Relaxed structures: In2GaAlO6

In In2GaAlO6, one In atom in 6 was replaced by Mg, Zr or Pb. All runs used one cell of 30 atoms, in which the atoms and the lattice relaxed.

Zr substituting for In in In2GaAlO6 (P-6m2), 1 in 6, relaxed in PBE:
{"group": "P31m", "cell": {"a": 5.808, "c": 12.027}, "sites": [["Al", "3c", 0, 0.3427, 0.999], ["Ga", "3c", 0, 0.6694, 0.5], ["In", "1a", 0, 0, 0.2571], ["In", "2b", "1/3", "2/3", 0.2395], ["In", "2b", "1/3", "2/3", 0.7385], ["O", "1a", 0, 0, 0.4877], ["O", "1a", 0, 0, 0.9773], ["O", "2b", "1/3", "2/3", 0.0002], ["O", "2b", "1/3", "2/3", 0.5181], ["O", "3c", 0, 0.3205, 0.1524], ["O", "3c", 0, 0.3444, 0.8422], ["O", "3c", 0, 0.6534, 0.3347], ["O", "3c", 0, 0.6991, 0.672], ["Zr", "1a", 0, 0, 0.7845]]}

Pb substituting for In in In2GaAlO6 (P-6m2), 1 in 6, spin-polarized, relaxed in PBE:
{"group": "P31m", "cell": {"a": 5.805, "c": 12.193}, "sites": [["Al", "3c", 0, 0.336, 0.0032], ["Ga", "3c", 0, 0.6647, 0.4966], ["In", "1a", 0, 0, 0.2449], ["In", "2b", "1/3", "2/3", 0.2458], ["In", "2b", "1/3", "2/3", 0.7549], ["O", "1a", 0, 0, 0.5041], ["O", "1a", 0, 0, 0.9985], ["O", "2b", "1/3", "2/3", 0.0055], ["O", "2b", "1/3", "2/3", 0.4937], ["O", "3c", 0, 0.3321, 0.1576], ["O", "3c", 0, 0.3534, 0.8484], ["O", "3c", 0, 0.6449, 0.6606], ["O", "3c", 0, 0.669, 0.3334], ["Pb", "1a", 0, 0, 0.7528]]}
